Relaxed structures: Sn4GeSe5

In Sn4GeSe5, one Ge atom in 4 was replaced by Sb or Pb. All runs used one cell of 40 atoms, in which the atoms and the lattice relaxed.

Sn4GeSe5 (I4), relaxed in r2SCAN+rVV10 (our DFT code):
{"group": "I4", "cell": {"a": 9.364, "c": 5.98}, "sites": [["Ge", "2a", 0, 0, 0.5214], ["Se", "2a", 0, 0, 0.9515], ["Se", "8c", 0.0987, 0.7096, 0.4768], ["Sn", "8c", 0.1006, 0.6996, 0.0021]]}

Sn4GeSe5 (I4), relaxed in HISS+SOC (our DFT code):
{"group": "I4", "cell": {"a": 9.378, "c": 6.031}, "sites": [["Ge", "2a", 0, 0, 0.5225], ["Se", "2a", 0, 0, 0.9459], ["Se", "8c", 0.0994, 0.7097, 0.4713], ["Sn", "8c", 0.103, 0.7001, 0.0088]]}

Sn4GeSe5 (I4), relaxed in HSE06 (VASP):
{"group": "I4", "cell": {"a": 9.365, "c": 6.025}, "sites": [["Ge", "2a", 0, 0, 0.5227], ["Se", "2a", 0, 0, 0.9489], ["Se", "8c", 0.0983, 0.7091, 0.4756], ["Sn", "8c", 0.1008, 0.6995, 0.0036]]}

Sb substituting for Ge in Sn4GeSe5 (I4), 1 in 4, relaxed in r2SCAN (our DFT code):
{"group": "I4", "cell": {"a": 13.343, "c": 12.066}, "sites": [["Ge", "2a", 0, 0, 0.7512], ["Ge", "4b", 0, 0.5, 0.0117], ["Sb", "2a", 0, 0, 0.2483], ["Se", "2a", 0, 0, 0.4824], ["Se", "2a", 0, 0, 0.9721], ["Se", "4b", 0, 0.5, 0.2259], ["Se", "8c", 0.0951, 0.6945, 0.9884], ["Se", "8c", 0.0952, 0.1952, 0.739], ["Se", "8c", 0.0956, 0.6942, 0.4885], ["Se", "8c", 0.0967, 0.1967, 0.2388], ["Sn", "8c", 0.0974, 0.7014, 0.7529], ["Sn", "8c", 0.099, 0.2007, 0.9996], ["Sn", "8c", 0.0991, 0.2014, 0.5019], ["Sn", "8c", 0.0997, 0.699, 0.2528]]}

Sb substituting for Ge in Sn4GeSe5 (I4), 1 in 4, relaxed in PBEsol (our DFT code):
{"group": "I4", "cell": {"a": 13.175, "c": 11.841}, "sites": [["Ge", "2a", 0, 0, 0.7464], ["Ge", "4b", 0, 0.5, 0.0077], ["Sb", "2a", 0, 0, 0.2457], ["Se", "2a", 0, 0, 0.4946], ["Se", "2a", 0, 0, 0.9835], ["Se", "4b", 0, 0.5, 0.2323], ["Se", "8c", 0.0953, 0.6939, 0.9933], ["Se", "8c", 0.0955, 0.6938, 0.4934], ["Se", "8c", 0.0956, 0.1939, 0.7429], ["Se", "8c", 0.0972, 0.1971, 0.2429], ["Sn", "8c", 0.0983, 0.7003, 0.7462], ["Sn", "8c", 0.1008, 0.2001, 0.9949], ["Sn", "8c", 0.1009, 0.2004, 0.497], ["Sn", "8c", 0.101, 0.6981, 0.2462]]}

Sb substituting for Ge in Sn4GeSe5 (I4), 1 in 4, relaxed in r2SCAN+rVV10 (our DFT code):
{"group": "I4", "cell": {"a": 13.259, "c": 11.955}, "sites": [["Ge", "2a", 0, 0, 0.7481], ["Ge", "4b", 0, 0.5, 0.0105], ["Sb", "2a", 0, 0, 0.2467], ["Se", "2a", 0, 0, 0.4882], ["Se", "2a", 0, 0, 0.9755], ["Se", "4b", 0, 0.5, 0.2279], ["Se", "8c", 0.0954, 0.6945, 0.9905], ["Se", "8c", 0.0956, 0.195, 0.7406], ["Se", "8c", 0.0958, 0.6943, 0.4906], ["Se", "8c", 0.0971, 0.1971, 0.2405], ["Sn", "8c", 0.098, 0.7011, 0.7504], ["Sn", "8c", 0.0997, 0.2003, 0.9976], ["Sn", "8c", 0.0998, 0.2008, 0.4999], ["Sn", "8c", 0.1002, 0.6987, 0.2504]]}

Sb substituting for Ge in Sn4GeSe5 (I4), 1 in 4, relaxed in LDA (CP2K):
{"group": "I4", "cell": {"a": 13.07, "c": 11.748}, "sites": [["Ge", "2a", 0, 0, 0.7461], ["Ge", "4b", 0, 0.5, 0.0075], ["Sb", "2a", 0, 0, 0.246], ["Se", "2a", 0, 0, 0.497], ["Se", "2a", 0, 0, 0.983], ["Se", "4b", 0, 0.5, 0.2314], ["Se", "8c", 0.0958, 0.6942, 0.9922], ["Se", "8c", 0.0959, 0.6941, 0.4922], ["Se", "8c", 0.0963, 0.1943, 0.742], ["Se", "8c", 0.0981, 0.1982, 0.242], ["Sn", "8c", 0.0981, 0.7003, 0.7474], ["Sn", "8c", 0.1008, 0.6981, 0.2473], ["Sn", "8c", 0.1008, 0.2, 0.9958], ["Sn", "8c", 0.1009, 0.2002, 0.4979]]}

Pb substituting for Ge in Sn4GeSe5 (I4), 1 in 4, relaxed in r2SCAN (our DFT code):
{"group": "I4", "cell": {"a": 13.382, "c": 12.112}, "sites": [["Ge", "2a", 0, 0, 0.762], ["Ge", "4b", 0, 0.5, 0.0117], ["Pb", "2a", 0, 0, 0.2514], ["Se", "2a", 0, 0, 0.4907], ["Se", "2a", 0, 0, 0.9753], ["Se", "4b", 0, 0.5, 0.2233], ["Se", "8c", 0.0949, 0.6943, 0.9872], ["Se", "8c", 0.095, 0.6949, 0.486], ["Se", "8c", 0.0983, 0.1933, 0.7368], ["Se", "8c", 0.1002, 0.2041, 0.2345], ["Sn", "8c", 0.0969, 0.7016, 0.7537], ["Sn", "8c", 0.0996, 0.6989, 0.2522], ["Sn", "8c", 0.0996, 0.2038, 0.0014], ["Sn", "8c", 0.0997, 0.1991, 0.5051]]}

Pb substituting for Ge in Sn4GeSe5 (I4), 1 in 4, relaxed in PBEsol (our DFT code):
{"group": "I4", "cell": {"a": 13.208, "c": 11.847}, "sites": [["Ge", "2a", 0, 0, 0.7516], ["Ge", "4b", 0, 0.5, 0.009], ["Pb", "2a", 0, 0, 0.2479], ["Se", "2a", 0, 0, 0.4986], ["Se", "2a", 0, 0, 0.9801], ["Se", "4b", 0, 0.5, 0.2306], ["Se", "8c", 0.0951, 0.694, 0.9923], ["Se", "8c", 0.0951, 0.6941, 0.4914], ["Se", "8c", 0.0985, 0.1927, 0.7415], ["Se", "8c", 0.1007, 0.204, 0.2409], ["Sn", "8c", 0.0965, 0.7009, 0.7472], ["Sn", "8c", 0.1006, 0.6985, 0.2468], ["Sn", "8c", 0.1012, 0.1996, 0.4985], ["Sn", "8c", 0.1013, 0.201, 0.9963]]}

Pb substituting for Ge in Sn4GeSe5 (I4), 1 in 4, relaxed in r2SCAN+rVV10 (our DFT code):
{"group": "I4", "cell": {"a": 13.299, "c": 11.989}, "sites": [["Ge", "2a", 0, 0, 0.7594], ["Ge", "4b", 0, 0.5, 0.0108], ["Pb", "2a", 0, 0, 0.2502], ["Se", "2a", 0, 0, 0.4928], ["Se", "2a", 0, 0, 0.9768], ["Se", "4b", 0, 0.5, 0.2254], ["Se", "8c", 0.0951, 0.6944, 0.9889], ["Se", "8c", 0.0951, 0.6948, 0.4879], ["Se", "8c", 0.0985, 0.1932, 0.7383], ["Se", "8c", 0.1004, 0.2041, 0.2367], ["Sn", "8c", 0.0968, 0.7013, 0.7516], ["Sn", "8c", 0.1001, 0.6988, 0.2504], ["Sn", "8c", 0.1004, 0.1991, 0.5028], ["Sn", "8c", 0.1005, 0.2029, 0.9998]]}

Pb substituting for Ge in Sn4GeSe5 (I4), 1 in 4, relaxed in HISS+SOC (our DFT code):
{"group": "I4", "cell": {"a": 13.319, "c": 12.098}, "sites": [["Ge", "2a", 0, 0, 0.7619], ["Ge", "4b", 0, 0.5, 0.0105], ["Pb", "2a", 0, 0, 0.2543], ["Se", "2a", 0, 0, 0.49], ["Se", "2a", 0, 0, 0.974], ["Se", "4b", 0, 0.5, 0.2225], ["Se", "8c", 0.0944, 0.6948, 0.4845], ["Se", "8c", 0.0944, 0.6943, 0.9849], ["Se", "8c", 0.0978, 0.1932, 0.736], ["Se", "8c", 0.0993, 0.2047, 0.2338], ["Sn", "8c", 0.0971, 0.7016, 0.7549], ["Sn", "8c", 0.0976, 0.2043, 0.0025], ["Sn", "8c", 0.0984, 0.6989, 0.2541], ["Sn", "8c", 0.0986, 0.1997, 0.5069]]}

Pb substituting for Ge in Sn4GeSe5 (I4), 1 in 4, relaxed in HSE06 (VASP):
{"group": "I4", "cell": {"a": 13.302, "c": 12.079}, "sites": [["Ge", "2a", 0, 0, 0.7597], ["Ge", "4b", 0, 0.5, 0.0112], ["Pb", "2a", 0, 0, 0.2513], ["Se", "2a", 0, 0, 0.4916], ["Se", "2a", 0, 0, 0.9755], ["Se", "4b", 0, 0.5, 0.224], ["Se", "8c", 0.0956, 0.6944, 0.9881], ["Se", "8c", 0.0956, 0.6948, 0.4872], ["Se", "8c", 0.0988, 0.193, 0.7378], ["Se", "8c", 0.1006, 0.2042, 0.236], ["Sn", "8c", 0.097, 0.7014, 0.7523], ["Sn", "8c", 0.1002, 0.6989, 0.2511], ["Sn", "8c", 0.1002, 0.2028, 0.0006], ["Sn", "8c", 0.1004, 0.1992, 0.5039]]}

Pb substituting for Ge in Sn4GeSe5 (I4), 1 in 4, relaxed in LDA (CP2K):
{"group": "I4", "cell": {"a": 13.094, "c": 11.76}, "sites": [["Ge", "2a", 0, 0, 0.7541], ["Ge", "4b", 0, 0.5, 0.0087], ["Pb", "2a", 0, 0, 0.2498], ["Se", "2a", 0, 0, 0.4955], ["Se", "2a", 0, 0, 0.9791], ["Se", "4b", 0, 0.5, 0.2296], ["Se", "8c", 0.0954, 0.6943, 0.9906], ["Se", "8c", 0.0955, 0.6944, 0.4898], ["Se", "8c", 0.0985, 0.1932, 0.7402], ["Se", "8c", 0.1006, 0.2032, 0.2395], ["Sn", "8c", 0.097, 0.7007, 0.749], ["Sn", "8c", 0.1006, 0.6986, 0.2486], ["Sn", "8c", 0.1012, 0.1993, 0.4998], ["Sn", "8c", 0.1013, 0.2008, 0.998]]}
